Trigonal Ba3PtVO6 from first principles

The starting structure is that of Sr3MgIrO6 (R-3c), with Mg replaced by V, Ir replaced by Pt, and Sr replaced by Ba.

Method
VASP relaxed the atoms and the lattice in PBE+U, with PBE PAW potentials (O, V_pv, Ba_sv_GW, Pt), a 520 eV cutoff, Gaussian smearing of 0.05 eV, U = 3.25 eV on V d and 3×3×3 k-points along the computed cell's own vectors. r2SCAN was run once at that geometry, with no U, from the same starting spins. The spins are collinear and spin–orbit coupling is left out, so no moment has an orbital part. An atom's moment is the part within a sphere round it, so the atoms' moments needn't add up to the cell's. In a test, such moments on V to Ni lay typically 0.2 to 0.4 μB from measured ordered moments. In a test, a search of spin orders like the one below ended with antiparallel spins for three in four known antiferromagnets, and with parallel ones for seven in eight ferromagnets.

Computing times, on virtual CPUs of a shared Intel Xeon server
Method | k-points | Work | Runs | Total CPU time
PBE+U (VASP) | 3×3×3 | 1 cell of 22 atoms, relaxed | 4 | 60 min
r2SCAN (VASP) | 3×3×3 | 1 cell of 22 atoms, fixed geometry | 1 | 25 min
A total includes any relaxation, mostly from another method's geometry, and further runs for band edges, spin states, other properties or references, whose cells and meshes can differ.

A machine-learned potential finds that the relaxed structure, once disturbed, distorts and gains about 6 meV per atom or more. The PBE+U formation energy is against the pure elements, each relaxed by the same method but with no U on V. It includes the fitted corrections of Wang et al. (2021) that the Materials Project uses: −0.687 eV for each O and −1.700 eV for each V. In a test on known compounds, such values lay typically 0.05 eV per atom from measured enthalpies, and over 0.18 in one case of ten. It doesn't show whether the crystal is stable against other compounds.

Structure
The crystal is trigonal (R-3c). Its 22-atom cell in fractional coordinates:
a, b, c = 7.05, 7.05, 7.05 Å; α, β, γ = 92.26°, 92.26°, 92.26°
O 0.2783 0.9698 0.0929
O 0.0929 0.2783 0.9698
O 0.9698 0.0929 0.2783
O 0.5302 0.2217 0.4071
O 0.4071 0.5302 0.2217
O 0.2217 0.4071 0.5302
O 0.7217 0.0302 0.9071
O 0.9071 0.7217 0.0302
O 0.0302 0.9071 0.7217
O 0.4698 0.7783 0.5929
O 0.7783 0.5929 0.4698
O 0.5929 0.4698 0.7783
V 0.75 0.75 0.75
V 0.25 0.25 0.25
Ba 0.75 0.3893 0.1107
Ba 0.1107 0.75 0.3893
Ba 0.6107 0.8893 0.25
Ba 0.25 0.6107 0.8893
Ba 0.8893 0.25 0.6107
Ba 0.3893 0.1107 0.75
Pt 0.5 0.5 0.5
Pt 0 0 0

Spin moments in μB, in the same order of atoms:
PBE+U: 0.00 0.00 0.00 0.00 0.00 0.00 0.00 0.00 0.00 0.00 0.00 0.00 2.58 −2.58 0.00 0.00 0.00 0.00 0.00 0.00 0.00 0.00
r2SCAN: 0.00 0.00 0.00 0.00 0.00 0.00 0.00 0.00 0.00 0.00 0.00 0.00 2.46 −2.46 −0.01 −0.01 0.01 0.01 0.01 −0.01 0.00 0.00

Results
Property | Method and value
Net spin moment of the 22-atom cell | PBE+U gives 0.00 μB, r2SCAN gives 0.00 μB
Formation energy | PBE+U gives −2.418 eV/atom
Volume | PBE+U gives 15.89 Å³ per atom

In PBE+U the state given has antiparallel spins that cancel, and a gap at the computed k-points. Its spins started with sizes of 3 μB on V. The crystal was first relaxed from a start with parallel spins, and one other pattern of signs was then tried at that geometry. That lay 5 meV per atom of V below the first state, so it was relaxed in its turn and is the one given. The first had parallel spins, with a net moment of 6.00 μB for this cell. So small a difference leaves the true order open. The relaxation kept the symmetry of the atoms and their starting spins. Any distortions of under 0.02 Å were then averaged out.